Relaxed structures: In4PbGe3Te4

Biaxial strain was applied to In4PbGe3Te4 in the (001) plane. Positive strain is tensile. Indices refer to the conventional cell of the ordered crystal (Pm). On the hexagonal axes of the simpler crystal in which Pb and Ge aren't told apart, (001) is of the type {0001}. The atoms and the rest of the lattice relaxed, so that the only stress is the imposed one.

In4PbGe3Te4 (Pm), relaxed in BEEF-vdW (VASP):
{"group": "Pm", "cell": {"a": 7.655, "b": 4.417, "c": 13.047, "beta": 101.2}, "sites": [["Ge", "1a", 0.8041, 0, 0.4664], ["Ge", "1b", 0.3412, 0.5, 0.4613], ["Ge", "1b", 0.6754, 0.5, 0.5278], ["In", "1a", 0.2513, 0, 0.7589], ["In", "1a", 0.7447, 0, 0.2559], ["In", "1b", 0.2593, 0.5, 0.2513], ["In", "1b", 0.7454, 0.5, 0.7408], ["Pb", "1a", 0.1776, 0, 0.5302], ["Te", "1a", 0.3811, 0, 0.1384], ["Te", "1a", 0.6254, 0, 0.8552], ["Te", "1b", 0.1096, 0.5, 0.8615], ["Te", "1b", 0.885, 0.5, 0.1523]]}

In4PbGe3Te4 (Pm), relaxed in r2SCAN+rVV10 (our DFT code):
{"group": "Pm", "cell": {"a": 7.435, "b": 4.287, "c": 12.564, "beta": 101.36}, "sites": [["Ge", "1a", 0.8035, 0, 0.4657], ["Ge", "1b", 0.3399, 0.5, 0.4597], ["Ge", "1b", 0.6754, 0.5, 0.5293], ["In", "1a", 0.2534, 0, 0.7618], ["In", "1a", 0.7434, 0, 0.2532], ["In", "1b", 0.2584, 0.5, 0.2478], ["In", "1b", 0.7464, 0.5, 0.744], ["Pb", "1a", 0.1776, 0, 0.5315], ["Te", "1a", 0.3789, 0, 0.1312], ["Te", "1a", 0.6285, 0, 0.8626], ["Te", "1b", 0.1122, 0.5, 0.8676], ["Te", "1b", 0.8823, 0.5, 0.1457]]}

In4PbGe3Te4 (Pm), relaxed in HSE06+D3(BJ) (our DFT code):
{"group": "Pm", "cell": {"a": 7.314, "b": 4.207, "c": 12.358, "beta": 101.44}, "sites": [["Ge", "1a", 0.8035, 0, 0.464], ["Ge", "1b", 0.3381, 0.5, 0.4574], ["Ge", "1b", 0.6758, 0.5, 0.5316], ["In", "1a", 0.2553, 0, 0.7653], ["In", "1a", 0.7425, 0, 0.2499], ["In", "1b", 0.2572, 0.5, 0.2437], ["In", "1b", 0.747, 0.5, 0.7475], ["Pb", "1a", 0.1782, 0, 0.5338], ["Te", "1a", 0.3776, 0, 0.1246], ["Te", "1a", 0.6313, 0, 0.8695], ["Te", "1b", 0.1137, 0.5, 0.8736], ["Te", "1b", 0.8798, 0.5, 0.1391]]}

In4PbGe3Te4 (Pm), +0.75% biaxial strain in the (001) plane, relaxed in r2SCAN+D3(BJ) (our DFT code):
{"group": "Pm", "cell": {"a": 7.497, "b": 4.323, "c": 12.511, "beta": 101.44}, "sites": [["Ge", "1a", 0.8038, 0, 0.4667], ["Ge", "1b", 0.3404, 0.5, 0.4609], ["Ge", "1b", 0.675, 0.5, 0.5284], ["In", "1a", 0.2532, 0, 0.7619], ["In", "1a", 0.744, 0, 0.2529], ["In", "1b", 0.2581, 0.5, 0.2477], ["In", "1b", 0.7463, 0.5, 0.7443], ["Pb", "1a", 0.1771, 0, 0.5303], ["Te", "1a", 0.3797, 0, 0.1326], ["Te", "1a", 0.6275, 0, 0.8615], ["Te", "1b", 0.1118, 0.5, 0.8665], ["Te", "1b", 0.883, 0.5, 0.1465]]}

In4PbGe3Te4 (Pm), +0.75% biaxial strain in the (001) plane, relaxed in rVV10 (our DFT code):
{"group": "Pm", "cell": {"a": 7.672, "b": 4.432, "c": 12.544, "beta": 101.58}, "sites": [["Ge", "1a", 0.8038, 0, 0.4662], ["Ge", "1b", 0.3402, 0.5, 0.4604], ["Ge", "1b", 0.6751, 0.5, 0.5287], ["In", "1a", 0.255, 0, 0.7673], ["In", "1a", 0.743, 0, 0.2476], ["In", "1b", 0.256, 0.5, 0.2425], ["In", "1b", 0.7476, 0.5, 0.7495], ["Pb", "1a", 0.1773, 0, 0.5306], ["Te", "1a", 0.378, 0, 0.1263], ["Te", "1a", 0.6297, 0, 0.8684], ["Te", "1b", 0.1135, 0.5, 0.873], ["Te", "1b", 0.8809, 0.5, 0.1395]]}

In4PbGe3Te4 (Pm), +0.75% biaxial strain in the (001) plane, relaxed in BEEF-vdW (VASP):
{"group": "Pm", "cell": {"a": 7.712, "b": 4.45, "c": 12.996, "beta": 101.31}, "sites": [["Ge", "1a", 0.8044, 0, 0.4667], ["Ge", "1b", 0.3418, 0.5, 0.4618], ["Ge", "1b", 0.6756, 0.5, 0.5276], ["In", "1a", 0.2511, 0, 0.7594], ["In", "1a", 0.7446, 0, 0.255], ["In", "1b", 0.2589, 0.5, 0.2507], ["In", "1b", 0.7454, 0.5, 0.7417], ["Pb", "1a", 0.1777, 0, 0.5296], ["Te", "1a", 0.3811, 0, 0.1386], ["Te", "1a", 0.6247, 0, 0.855], ["Te", "1b", 0.1095, 0.5, 0.8613], ["Te", "1b", 0.8852, 0.5, 0.1525]]}

In4PbGe3Te4 (Pm), +0.75% biaxial strain in the (001) plane, relaxed in r2SCAN+rVV10 (our DFT code):
{"group": "Pm", "cell": {"a": 7.49, "b": 4.319, "c": 12.493, "beta": 101.46}, "sites": [["Ge", "1a", 0.8037, 0, 0.4667], ["Ge", "1b", 0.3404, 0.5, 0.4608], ["Ge", "1b", 0.6751, 0.5, 0.5285], ["In", "1a", 0.2536, 0, 0.7622], ["In", "1a", 0.7436, 0, 0.2526], ["In", "1b", 0.2579, 0.5, 0.2473], ["In", "1b", 0.7466, 0.5, 0.7447], ["Pb", "1a", 0.1771, 0, 0.5303], ["Te", "1a", 0.3792, 0, 0.1316], ["Te", "1a", 0.628, 0, 0.8624], ["Te", "1b", 0.1123, 0.5, 0.8673], ["Te", "1b", 0.8825, 0.5, 0.1457]]}

In4PbGe3Te4 (Pm), +0.75% biaxial strain in the (001) plane, relaxed in HSE06+D3(BJ) (our DFT code):
{"group": "Pm", "cell": {"a": 7.369, "b": 4.239, "c": 12.275, "beta": 101.6}, "sites": [["Ge", "1a", 0.804, 0, 0.465], ["Ge", "1b", 0.3386, 0.5, 0.4587], ["Ge", "1b", 0.6758, 0.5, 0.5305], ["In", "1a", 0.2553, 0, 0.766], ["In", "1a", 0.7427, 0, 0.2489], ["In", "1b", 0.2562, 0.5, 0.2432], ["In", "1b", 0.7475, 0.5, 0.7484], ["Pb", "1a", 0.1777, 0, 0.5326], ["Te", "1a", 0.3773, 0, 0.1251], ["Te", "1a", 0.6309, 0, 0.8694], ["Te", "1b", 0.1141, 0.5, 0.8736], ["Te", "1b", 0.8797, 0.5, 0.1387]]}

In4PbGe3Te4 (Pm), +1.5% biaxial strain in the (001) plane, relaxed in r2SCAN+D3(BJ) (our DFT code):
{"group": "Pm", "cell": {"a": 7.553, "b": 4.355, "c": 12.466, "beta": 101.58}, "sites": [["Ge", "1a", 0.8039, 0, 0.4669], ["Ge", "1b", 0.3406, 0.5, 0.4614], ["Ge", "1b", 0.6749, 0.5, 0.5281], ["In", "1a", 0.2535, 0, 0.7625], ["In", "1a", 0.7439, 0, 0.2521], ["In", "1b", 0.2577, 0.5, 0.2472], ["In", "1b", 0.7467, 0.5, 0.745], ["Pb", "1a", 0.177, 0, 0.5297], ["Te", "1a", 0.3796, 0, 0.133], ["Te", "1a", 0.6272, 0, 0.8611], ["Te", "1b", 0.112, 0.5, 0.8661], ["Te", "1b", 0.8832, 0.5, 0.1469]]}

In4PbGe3Te4 (Pm), +1.5% biaxial strain in the (001) plane, relaxed in rVV10 (our DFT code):
{"group": "Pm", "cell": {"a": 7.729, "b": 4.465, "c": 12.489, "beta": 101.72}, "sites": [["Ge", "1a", 0.8037, 0, 0.4664], ["Ge", "1b", 0.3406, 0.5, 0.461], ["Ge", "1b", 0.6747, 0.5, 0.5284], ["In", "1a", 0.2556, 0, 0.768], ["In", "1a", 0.7425, 0, 0.2466], ["In", "1b", 0.2553, 0.5, 0.2419], ["In", "1b", 0.7483, 0.5, 0.7505], ["Pb", "1a", 0.1771, 0, 0.5299], ["Te", "1a", 0.3773, 0, 0.1265], ["Te", "1a", 0.63, 0, 0.8684], ["Te", "1b", 0.114, 0.5, 0.8729], ["Te", "1b", 0.8808, 0.5, 0.1395]]}

In4PbGe3Te4 (Pm), +1.5% biaxial strain in the (001) plane, relaxed in BEEF-vdW (VASP):
{"group": "Pm", "cell": {"a": 7.77, "b": 4.483, "c": 12.946, "beta": 101.44}, "sites": [["Ge", "1a", 0.8043, 0, 0.4669], ["Ge", "1b", 0.3419, 0.5, 0.4623], ["Ge", "1b", 0.6752, 0.5, 0.5275], ["In", "1a", 0.2515, 0, 0.7601], ["In", "1a", 0.7445, 0, 0.2542], ["In", "1b", 0.2586, 0.5, 0.25], ["In", "1b", 0.7457, 0.5, 0.7426], ["Pb", "1a", 0.1775, 0, 0.529], ["Te", "1a", 0.3811, 0, 0.1388], ["Te", "1a", 0.6245, 0, 0.8549], ["Te", "1b", 0.1097, 0.5, 0.8611], ["Te", "1b", 0.8853, 0.5, 0.1527]]}

In4PbGe3Te4 (Pm), +1.5% biaxial strain in the (001) plane, relaxed in r2SCAN+rVV10 (our DFT code):
{"group": "Pm", "cell": {"a": 7.546, "b": 4.352, "c": 12.444, "beta": 101.59}, "sites": [["Ge", "1a", 0.8038, 0, 0.467], ["Ge", "1b", 0.3407, 0.5, 0.4613], ["Ge", "1b", 0.6749, 0.5, 0.5282], ["In", "1a", 0.2538, 0, 0.7628], ["In", "1a", 0.7435, 0, 0.2518], ["In", "1b", 0.2575, 0.5, 0.2467], ["In", "1b", 0.7469, 0.5, 0.7454], ["Pb", "1a", 0.1769, 0, 0.5297], ["Te", "1a", 0.3792, 0, 0.132], ["Te", "1a", 0.6277, 0, 0.8621], ["Te", "1b", 0.1124, 0.5, 0.8669], ["Te", "1b", 0.8827, 0.5, 0.1461]]}

In4PbGe3Te4 (Pm), +1.5% biaxial strain in the (001) plane, relaxed in HSE06+D3(BJ) (our DFT code):
{"group": "Pm", "cell": {"a": 7.424, "b": 4.271, "c": 12.221, "beta": 101.74}, "sites": [["Ge", "1a", 0.8043, 0, 0.4656], ["Ge", "1b", 0.3389, 0.5, 0.4596], ["Ge", "1b", 0.6756, 0.5, 0.5299], ["In", "1a", 0.2554, 0, 0.7664], ["In", "1a", 0.7428, 0, 0.2483], ["In", "1b", 0.2558, 0.5, 0.2427], ["In", "1b", 0.7477, 0.5, 0.7491], ["Pb", "1a", 0.1774, 0, 0.5317], ["Te", "1a", 0.3775, 0, 0.1257], ["Te", "1a", 0.6304, 0, 0.869], ["Te", "1b", 0.1142, 0.5, 0.8731], ["Te", "1b", 0.88, 0.5, 0.139]]}

In4PbGe3Te4 (Pm), +2.25% biaxial strain in the (001) plane, relaxed in r2SCAN+D3(BJ) (our DFT code):
{"group": "Pm", "cell": {"a": 7.609, "b": 4.387, "c": 12.418, "beta": 101.71}, "sites": [["Ge", "1a", 0.8039, 0, 0.4672], ["Ge", "1b", 0.3408, 0.5, 0.4619], ["Ge", "1b", 0.6746, 0.5, 0.5279], ["In", "1a", 0.2537, 0, 0.7632], ["In", "1a", 0.7438, 0, 0.2513], ["In", "1b", 0.2573, 0.5, 0.2466], ["In", "1b", 0.747, 0.5, 0.7458], ["Pb", "1a", 0.1769, 0, 0.5291], ["Te", "1a", 0.3796, 0, 0.1334], ["Te", "1a", 0.627, 0, 0.8608], ["Te", "1b", 0.1121, 0.5, 0.8658], ["Te", "1b", 0.8833, 0.5, 0.1472]]}

In4PbGe3Te4 (Pm), +2.25% biaxial strain in the (001) plane, relaxed in rVV10 (our DFT code):
{"group": "Pm", "cell": {"a": 7.786, "b": 4.498, "c": 12.436, "beta": 101.88}, "sites": [["Ge", "1a", 0.8036, 0, 0.4667], ["Ge", "1b", 0.3411, 0.5, 0.4616], ["Ge", "1b", 0.6745, 0.5, 0.5281], ["In", "1a", 0.2561, 0, 0.7688], ["In", "1a", 0.7421, 0, 0.2456], ["In", "1b", 0.2547, 0.5, 0.2412], ["In", "1b", 0.7489, 0.5, 0.7514], ["Pb", "1a", 0.1771, 0, 0.5292], ["Te", "1a", 0.3769, 0, 0.1267], ["Te", "1a", 0.6301, 0, 0.8683], ["Te", "1b", 0.1143, 0.5, 0.8728], ["Te", "1b", 0.8807, 0.5, 0.1395]]}

In4PbGe3Te4 (Pm), +2.25% biaxial strain in the (001) plane, relaxed in BEEF-vdW (VASP):
{"group": "Pm", "cell": {"a": 7.827, "b": 4.517, "c": 12.894, "beta": 101.56}, "sites": [["Ge", "1a", 0.8038, 0, 0.467], ["Ge", "1b", 0.3423, 0.5, 0.4628], ["Ge", "1b", 0.675, 0.5, 0.5273], ["In", "1a", 0.2515, 0, 0.7608], ["In", "1a", 0.7445, 0, 0.2532], ["In", "1b", 0.2587, 0.5, 0.2494], ["In", "1b", 0.7461, 0.5, 0.7436], ["Pb", "1a", 0.1771, 0, 0.5284], ["Te", "1a", 0.3813, 0, 0.1389], ["Te", "1a", 0.6241, 0, 0.8548], ["Te", "1b", 0.1098, 0.5, 0.861], ["Te", "1b", 0.8858, 0.5, 0.1528]]}

In4PbGe3Te4 (Pm), +2.25% biaxial strain in the (001) plane, relaxed in r2SCAN+rVV10 (our DFT code):
{"group": "Pm", "cell": {"a": 7.602, "b": 4.384, "c": 12.396, "beta": 101.73}, "sites": [["Ge", "1a", 0.8038, 0, 0.4672], ["Ge", "1b", 0.3409, 0.5, 0.4618], ["Ge", "1b", 0.6748, 0.5, 0.528], ["In", "1a", 0.254, 0, 0.7635], ["In", "1a", 0.7434, 0, 0.2509], ["In", "1b", 0.2571, 0.5, 0.2461], ["In", "1b", 0.7472, 0.5, 0.7462], ["Pb", "1a", 0.1768, 0, 0.5291], ["Te", "1a", 0.3791, 0, 0.1323], ["Te", "1a", 0.6275, 0, 0.8618], ["Te", "1b", 0.1125, 0.5, 0.8666], ["Te", "1b", 0.8829, 0.5, 0.1464]]}

In4PbGe3Te4 (Pm), +2.25% biaxial strain in the (001) plane, relaxed in HSE06+D3(BJ) (our DFT code):
{"group": "Pm", "cell": {"a": 7.479, "b": 4.302, "c": 12.177, "beta": 101.87}, "sites": [["Ge", "1a", 0.8043, 0, 0.4658], ["Ge", "1b", 0.339, 0.5, 0.4601], ["Ge", "1b", 0.6754, 0.5, 0.5296], ["In", "1a", 0.2555, 0, 0.767], ["In", "1a", 0.7428, 0, 0.2475], ["In", "1b", 0.2555, 0.5, 0.2422], ["In", "1b", 0.748, 0.5, 0.7498], ["Pb", "1a", 0.1772, 0, 0.5311], ["Te", "1a", 0.3776, 0, 0.1262], ["Te", "1a", 0.63, 0, 0.8685], ["Te", "1b", 0.1143, 0.5, 0.8726], ["Te", "1b", 0.8803, 0.5, 0.1394]]}

In4PbGe3Te4 (Pm), +2.25% biaxial strain in the (001) plane, other dimensions held, relaxed in r2SCAN+D3(BJ) (our DFT code):
{"group": "Pm", "cell": {"a": 7.609, "b": 4.387, "c": 12.593, "beta": 101.59}, "sites": [["Ge", "1a", 0.8041, 0, 0.4672], ["Ge", "1b", 0.3408, 0.5, 0.4621], ["Ge", "1b", 0.6746, 0.5, 0.5277], ["In", "1a", 0.2528, 0, 0.7605], ["In", "1a", 0.7443, 0, 0.2538], ["In", "1b", 0.2581, 0.5, 0.2492], ["In", "1b", 0.7464, 0.5, 0.7433], ["Pb", "1a", 0.177, 0, 0.5291], ["Te", "1a", 0.3804, 0, 0.1369], ["Te", "1a", 0.626, 0, 0.857], ["Te", "1b", 0.1113, 0.5, 0.8623], ["Te", "1b", 0.8843, 0.5, 0.1508]]}

In4PbGe3Te4 (Pm), +2.25% biaxial strain in the (001) plane, other dimensions held, relaxed in rVV10 (our DFT code):
{"group": "Pm", "cell": {"a": 7.786, "b": 4.498, "c": 12.609, "beta": 101.73}, "sites": [["Ge", "1a", 0.8038, 0, 0.4665], ["Ge", "1b", 0.3407, 0.5, 0.4615], ["Ge", "1b", 0.6746, 0.5, 0.5281], ["In", "1a", 0.2549, 0, 0.7666], ["In", "1a", 0.743, 0, 0.2478], ["In", "1b", 0.2559, 0.5, 0.2434], ["In", "1b", 0.748, 0.5, 0.7491], ["Pb", "1a", 0.1771, 0, 0.5296], ["Te", "1a", 0.3782, 0, 0.1296], ["Te", "1a", 0.6286, 0, 0.865], ["Te", "1b", 0.1132, 0.5, 0.87], ["Te", "1b", 0.882, 0.5, 0.1427]]}

In4PbGe3Te4 (Pm), +2.25% biaxial strain in the (001) plane, other dimensions held, relaxed in BEEF-vdW (VASP):
{"group": "Pm", "cell": {"a": 7.827, "b": 4.517, "c": 13.06, "beta": 101.43}, "sites": [["Ge", "1a", 0.8037, 0, 0.4672], ["Ge", "1b", 0.3423, 0.5, 0.4632], ["Ge", "1b", 0.6749, 0.5, 0.5271], ["In", "1a", 0.2505, 0, 0.7577], ["In", "1a", 0.7453, 0, 0.256], ["In", "1b", 0.2598, 0.5, 0.2524], ["In", "1b", 0.7455, 0.5, 0.7408], ["Pb", "1a", 0.1769, 0, 0.5281], ["Te", "1a", 0.3824, 0, 0.143], ["Te", "1a", 0.6229, 0, 0.8506], ["Te", "1b", 0.1088, 0.5, 0.8569], ["Te", "1b", 0.8871, 0.5, 0.1568]]}

In4PbGe3Te4 (Pm), +2.25% biaxial strain in the (001) plane, other dimensions held, relaxed in r2SCAN+rVV10 (our DFT code):
{"group": "Pm", "cell": {"a": 7.602, "b": 4.384, "c": 12.576, "beta": 101.61}, "sites": [["Ge", "1a", 0.8039, 0, 0.4672], ["Ge", "1b", 0.3409, 0.5, 0.462], ["Ge", "1b", 0.6747, 0.5, 0.5278], ["In", "1a", 0.253, 0, 0.7608], ["In", "1a", 0.7439, 0, 0.2536], ["In", "1b", 0.2581, 0.5, 0.2488], ["In", "1b", 0.7466, 0.5, 0.7436], ["Pb", "1a", 0.177, 0, 0.5291], ["Te", "1a", 0.3799, 0, 0.136], ["Te", "1a", 0.6264, 0, 0.8579], ["Te", "1b", 0.1117, 0.5, 0.8631], ["Te", "1b", 0.8839, 0.5, 0.1501]]}

In4PbGe3Te4 (Pm), +2.25% biaxial strain in the (001) plane, other dimensions held, relaxed in HSE06+D3(BJ) (our DFT code):
{"group": "Pm", "cell": {"a": 7.479, "b": 4.302, "c": 12.368, "beta": 101.67}, "sites": [["Ge", "1a", 0.8045, 0, 0.4657], ["Ge", "1b", 0.3392, 0.5, 0.4602], ["Ge", "1b", 0.6753, 0.5, 0.5295], ["In", "1a", 0.2542, 0, 0.7644], ["In", "1a", 0.7436, 0, 0.25], ["In", "1b", 0.2567, 0.5, 0.2449], ["In", "1b", 0.7472, 0.5, 0.7472], ["Pb", "1a", 0.1774, 0, 0.5313], ["Te", "1a", 0.3787, 0, 0.1297], ["Te", "1a", 0.6285, 0, 0.8648], ["Te", "1b", 0.113, 0.5, 0.8694], ["Te", "1b", 0.8817, 0.5, 0.1429]]}
